Tetragonal Fe4Pt3Ni from first principles

The starting structure is that of FePt (P4/mmm), with 1/4 of the Pt replaced by Ni in one ordered arrangement.

Method
The geometry is from PBEsol (420 eV cutoff) under symmetry constraints. Single-point runs followed with the hybrid HSE06. Values from the machine-learned potential PET-OMat-S follow a separate relaxation.

Computing times, on virtual CPUs of a shared AMD EPYC server
Method | k-points | One run
PBEsol | 14×14×3 | 75 s on 1 CPU
r2SCAN | 14×14×3 | 67 s on 1 CPU
HSE06 | 13×13×3 | 36 s on 16 CPUs
HSEsol | 13×13×3 | 35 s on 16 CPUs
PET-OMat-S | n/a | under 1 s on 1 CPU
PBEsol+DMFT (w2dynamics) | 14×14×2 | not given
One run is the wall time to compute the 8-atom cell from scratch, at fixed geometry with those k-points, plus any analysis of its bands, orbitals and charges, which differs between methods. DMFT's k-points and times are for primitive cells, which can have fewer atoms, and one run covers its bands and all the iterations of its loop.

HSE06 tends to make a metal's bands too wide and its moments too large, so a GGA is often nearer to measurement. The density of states is a broadened average over interpolated bands, and can be 20% or more from the value at the Fermi level itself. Bulk Fe4Pt3Ni was computed with parallel spins. At its relaxed geometry under PBEsol, the lower of two antiparallel starts ends within 15 meV per magnetic atom, so the true order is left open.

Structure
{"space_group": "P4/mmm (No. 123)", "abc_angstrom": [2.652, 2.652, 14.566], "angles": [90, 90, 90], "sites": [["Fe", "2g", 0, 0, 0.3708], ["Fe", "2g", 0, 0, 0.1125], ["Ni", "1c", 0.5, 0.5, 0], ["Pt", "2h", 0.5, 0.5, 0.2414], ["Pt", "1d", 0.5, 0.5, 0.5]]}

Properties
Formation energy (eV/atom): PBEsol gives −0.141, PET-OMat-S gives −0.173
Spin moment per atom (μB): PBEsol gives 1.60, HSE06 gives 1.84
Volume per atom (Å³): PBEsol gives 12.81, PET-OMat-S gives 12.84
Bulk modulus (GPa): PBEsol gives 227, PET-OMat-S gives 202
Density of states at E_F (states/eV per atom): PBEsol gives 0.70, HSE06 gives 0.45
Shear modulus (GPa): PBEsol gives 109, PET-OMat-S gives 114

It has no band gap in PBEsol, and the states at the Fermi level are mainly Fe d. It has none in HSE06 or HSEsol either. The force field EAM disagrees on the shear modulus, giving 50 GPa. Dynamical mean-field theory (PBEsol+DMFT in w2dynamics; U = 6.6 eV and J = 0.82 eV on Fe d; U = 8.5 eV and J = 0.93 eV on Ni d) describes the paramagnet at 600 K. Such results depend on U and J. The paramagnet is a bad metal, in which d electrons of Fe scatter too strongly to form quasiparticles, so it has no mass enhancement. It has unscreened d moments of up to 2.5 μB.

Stability
At 0 K, PBEsol finds no imaginary vibration at the zone centre.